Relaxed structures: SnO2

The amount of P in SnO2 was varied, by putting it in place of one O atom in cells of 48, 24 and 12 atoms. In each cell the atoms and the lattice relaxed.

SnO2 (P42/mnm), relaxed in r2SCAN+D3(BJ)-ATM:
{"group": "P4_2/mnm", "cell": {"a": 4.75, "c": 3.197}, "sites": [["O", "4f", 0.1942, 0.8058, 0.5], ["Sn", "2a", 0, 0, 0]]}

P substituting for O in SnO2 (P42/mnm), 3.12% P, spin-polarized, relaxed in r2SCAN:
{"group": "Fmm2", "cell": {"a": 12.89, "b": 13.499, "c": 13.739}, "sites": [["O", "4a", 0, 0, 0.1669], ["O", "4a", 0, 0, 0.3508], ["O", "4a", 0, 0, 0.6445], ["O", "8b", 0.25, 0.25, 0.0956], ["O", "8b", 0.25, 0.25, 0.4017], ["O", "8c", 0, 0.247, 0.9018], ["O", "8c", 0, 0.2493, 0.0953], ["O", "8d", 0.2429, 0, 0.1508], ["O", "8d", 0.2498, 0, 0.3463], ["O", "16e", 0.1246, 0.1524, 0.2515], ["O", "16e", 0.1263, 0.0966, 0.4991], ["O", "16e", 0.1264, 0.1554, 0.7425], ["O", "16e", 0.1265, 0.0978, 0.0086], ["P", "4a", 0, 0, 0.8541], ["Sn", "4a", 0, 0, 0.0255], ["Sn", "4a", 0, 0, 0.4982], ["Sn", "8b", 0.25, 0.25, 0.2482], ["Sn", "8c", 0, 0.2493, 0.248], ["Sn", "8d", 0.1257, 0, 0.258], ["Sn", "8d", 0.1324, 0, 0.7348], ["Sn", "8d", 0.2485, 0, 0.9971], ["Sn", "16e", 0.1255, 0.2498, 0.4995]]}

P substituting for O in SnO2 (P42/mnm), 3.12% P, spin-polarized, relaxed in PBEsol:
{"group": "Fmm2", "cell": {"a": 12.936, "b": 13.527, "c": 13.763}, "sites": [["O", "4a", 0, 0, 0.1674], ["O", "4a", 0, 0, 0.3508], ["O", "4a", 0, 0, 0.6448], ["O", "8b", 0.25, 0.25, 0.0955], ["O", "8b", 0.25, 0.25, 0.4019], ["O", "8c", 0, 0.247, 0.902], ["O", "8c", 0, 0.2491, 0.0951], ["O", "8d", 0.2426, 0, 0.1508], ["O", "8d", 0.2498, 0, 0.8462], ["O", "16e", 0.1246, 0.1525, 0.2515], ["O", "16e", 0.1262, 0.1556, 0.7427], ["O", "16e", 0.1263, 0.0975, 0.0079], ["O", "16e", 0.1263, 0.0964, 0.4992], ["P", "4a", 0, 0, 0.8541], ["Sn", "4a", 0, 0, 0.026], ["Sn", "4a", 0, 0, 0.4983], ["Sn", "8b", 0.25, 0.25, 0.2483], ["Sn", "8c", 0, 0.2492, 0.2481], ["Sn", "8d", 0.1258, 0, 0.2584], ["Sn", "8d", 0.1324, 0, 0.7346], ["Sn", "8d", 0.2485, 0, 0.997], ["Sn", "16e", 0.1255, 0.2498, 0.4994]]}

P substituting for O in SnO2 (P42/mnm), 3.12% P, spin-polarized, relaxed in r2SCAN+D3(BJ)-ATM:
{"group": "Fmm2", "cell": {"a": 12.877, "b": 13.47, "c": 13.709}, "sites": [["O", "4a", 0, 0, 0.1669], ["O", "4a", 0, 0, 0.3508], ["O", "4a", 0, 0, 0.6446], ["O", "8b", 0.25, 0.25, 0.0957], ["O", "8b", 0.25, 0.25, 0.4016], ["O", "8c", 0, 0.247, 0.9017], ["O", "8c", 0, 0.2494, 0.0953], ["O", "8d", 0.2429, 0, 0.1507], ["O", "8d", 0.2499, 0, 0.3464], ["O", "16e", 0.1246, 0.1524, 0.2515], ["O", "16e", 0.1263, 0.0966, 0.4991], ["O", "16e", 0.1264, 0.1553, 0.7423], ["O", "16e", 0.1265, 0.0979, 0.0088], ["P", "4a", 0, 0, 0.8542], ["Sn", "4a", 0, 0, 0.0255], ["Sn", "4a", 0, 0, 0.4982], ["Sn", "8b", 0.25, 0.25, 0.2481], ["Sn", "8c", 0, 0.2493, 0.248], ["Sn", "8d", 0.1257, 0, 0.258], ["Sn", "8d", 0.1324, 0, 0.7348], ["Sn", "8d", 0.2484, 0, 0.9972], ["Sn", "16e", 0.1255, 0.2498, 0.4995]]}

P substituting for O in SnO2 (P42/mnm), 3.12% P, spin-polarized, relaxed in HSE06:
{"group": "Fmm2", "cell": {"a": 12.839, "b": 13.486, "c": 13.728}, "sites": [["O", "4a", 0, 0, 0.1668], ["O", "4a", 0, 0, 0.3507], ["O", "4a", 0, 0, 0.6446], ["O", "8b", 0.25, 0.25, 0.0955], ["O", "8b", 0.25, 0.25, 0.4019], ["O", "8c", 0, 0.2472, 0.902], ["O", "8c", 0, 0.2493, 0.0952], ["O", "8d", 0.243, 0, 0.151], ["O", "8d", 0.2496, 0, 0.3463], ["O", "16e", 0.1246, 0.1525, 0.2514], ["O", "16e", 0.1263, 0.0965, 0.4991], ["O", "16e", 0.1264, 0.1556, 0.7427], ["O", "16e", 0.1265, 0.0976, 0.0084], ["P", "4a", 0, 0, 0.854], ["Sn", "4a", 0, 0, 0.0256], ["Sn", "4a", 0, 0, 0.4982], ["Sn", "8b", 0.25, 0.25, 0.2482], ["Sn", "8c", 0, 0.2493, 0.2481], ["Sn", "8d", 0.1256, 0, 0.258], ["Sn", "8d", 0.1324, 0, 0.7348], ["Sn", "8d", 0.2485, 0, 0.997], ["Sn", "16e", 0.1255, 0.2498, 0.4995]]}

P substituting for O in SnO2 (P42/mnm), 6.25% P, spin-polarized, relaxed in r2SCAN:
{"group": "Imm2", "cell": {"a": 6.764, "b": 13.004, "c": 7.0}, "sites": [["O", "2a", 0, 0, 0.3179], ["O", "2b", 0, 0.5, 0.3036], ["O", "2b", 0, 0.5, 0.6902], ["O", "4d", 0, 0.2539, 0.6891], ["O", "4d", 0, 0.2581, 0.2999], ["O", "8e", 0.1905, 0.374, 0.9866], ["O", "8e", 0.1947, 0.1286, 0.0173], ["P", "2a", 0, 0, 0.709], ["Sn", "2a", 0, 0, 0.043], ["Sn", "2b", 0, 0.5, 0.9938], ["Sn", "4d", 0, 0.1381, 0.4827], ["Sn", "4d", 0, 0.2504, 0.9901], ["Sn", "4d", 0, 0.3774, 0.5017]]}

P substituting for O in SnO2 (P42/mnm), 6.25% P, spin-polarized, relaxed in PBEsol:
{"group": "Imm2", "cell": {"a": 6.778, "b": 13.066, "c": 7.01}, "sites": [["O", "2a", 0, 0, 0.3203], ["O", "2b", 0, 0.5, 0.3032], ["O", "2b", 0, 0.5, 0.6897], ["O", "4d", 0, 0.2544, 0.6888], ["O", "4d", 0, 0.258, 0.2998], ["O", "8e", 0.1905, 0.3741, 0.9875], ["O", "8e", 0.1941, 0.1283, 0.0157], ["P", "2a", 0, 0, 0.7095], ["Sn", "2a", 0, 0, 0.0447], ["Sn", "2b", 0, 0.5, 0.9938], ["Sn", "4d", 0, 0.1386, 0.4835], ["Sn", "4d", 0, 0.2504, 0.99], ["Sn", "4d", 0, 0.3775, 0.5009]]}

P substituting for O in SnO2 (P42/mnm), 6.25% P, spin-polarized, relaxed in r2SCAN+D3(BJ)-ATM:
{"group": "Imm2", "cell": {"a": 6.748, "b": 12.991, "c": 6.983}, "sites": [["O", "2a", 0, 0, 0.3182], ["O", "2b", 0, 0.5, 0.3032], ["O", "2b", 0, 0.5, 0.6903], ["O", "4d", 0, 0.2538, 0.6892], ["O", "4d", 0, 0.2583, 0.2997], ["O", "8e", 0.1906, 0.374, 0.9863], ["O", "8e", 0.1948, 0.1286, 0.0177], ["P", "2a", 0, 0, 0.709], ["Sn", "2a", 0, 0, 0.043], ["Sn", "2b", 0, 0.5, 0.9939], ["Sn", "4d", 0, 0.1381, 0.4826], ["Sn", "4d", 0, 0.2504, 0.9901], ["Sn", "4d", 0, 0.3774, 0.5017]]}

P substituting for O in SnO2 (P42/mnm), 6.25% P, spin-polarized, relaxed in HSE06:
{"group": "Imm2", "cell": {"a": 6.758, "b": 12.952, "c": 6.996}, "sites": [["O", "2a", 0, 0, 0.3179], ["O", "2b", 0, 0.5, 0.3041], ["O", "2b", 0, 0.5, 0.6899], ["O", "4d", 0, 0.2541, 0.6888], ["O", "4d", 0, 0.2579, 0.3006], ["O", "8e", 0.1902, 0.374, 0.9873], ["O", "8e", 0.1944, 0.1286, 0.0164], ["P", "2a", 0, 0, 0.709], ["Sn", "2a", 0, 0, 0.0434], ["Sn", "2b", 0, 0.5, 0.9939], ["Sn", "4d", 0, 0.1382, 0.483], ["Sn", "4d", 0, 0.2504, 0.9897], ["Sn", "4d", 0, 0.3774, 0.5014]]}

P substituting for O in SnO2 (P42/mnm), 12.5% P, spin-polarized, relaxed in r2SCAN:
12
Lattice="0.205 5.0286 3.2636 -5.0286 -0.205 3.2636 5.0286 0.205 3.2636" pbc="T T T"
O -0.934 0.896 1.667
Sn 0.175 0.175 3.264
P -3.516 1.308 3.264
O 1.661 1.661 3.264
O -1.407 3.416 3.264
Sn -0.006 4.818 3.264
Sn 2.699 2.699 4.807
O -0.934 0.896 4.86
O 1.101 4.094 4.931
Sn -2.33 2.494 4.984
O -1.407 3.417 6.527
O 1.101 4.094 8.124

P substituting for O in SnO2 (P42/mnm), 12.5% P, spin-polarized, relaxed in PBEsol:
12
Lattice="0.1979 5.0311 3.2776 -5.0311 -0.1979 3.2776 5.0311 0.1979 3.2776" pbc="T T T"
O -0.935 0.898 1.671
Sn 0.17 0.17 3.278
P -3.52 1.313 3.278
O 1.661 1.661 3.278
O -1.421 3.412 3.278
Sn -0.019 4.815 3.278
Sn 2.698 2.698 4.824
O -0.935 0.898 4.884
O 1.096 4.096 4.949
Sn -2.334 2.5 5.009
O -1.401 3.432 6.555
O 1.096 4.096 8.161

P substituting for O in SnO2 (P42/mnm), 12.5% P, spin-polarized, relaxed in r2SCAN+D3(BJ)-ATM:
12
Lattice="0.1973 5.0075 3.2643 -5.0075 -0.1973 3.2643 5.0075 0.1973 3.2643" pbc="T T T"
O -0.934 0.894 1.666
Sn 0.162 0.162 3.264
P -3.502 1.308 3.264
O 1.651 1.651 3.264
O -1.408 3.402 3.264
Sn -0.011 4.799 3.264
Sn 2.685 2.685 4.806
O -0.934 0.894 4.862
O 1.091 4.074 4.931
Sn -2.322 2.488 4.987
O -1.393 3.417 6.529
O 1.091 4.074 8.127

P substituting for O in SnO2 (P42/mnm), 12.5% P, spin-polarized, relaxed in HSE06:
12
Lattice="0.236 5.0575 3.2343 -5.0575 -0.236 3.2343 5.0575 0.236 3.2343" pbc="T T T"
O -0.926 0.893 1.655
Sn 0.225 0.225 3.234
P -3.533 1.289 3.234
O 1.679 1.679 3.234
O -1.391 3.43 3.234
Sn 0.015 4.836 3.234
O -0.926 0.893 4.813
Sn 2.725 2.725 4.773
Sn -2.332 2.489 4.93
O 1.129 4.131 4.889
O -1.435 3.386 6.469
O 1.129 4.131 8.048
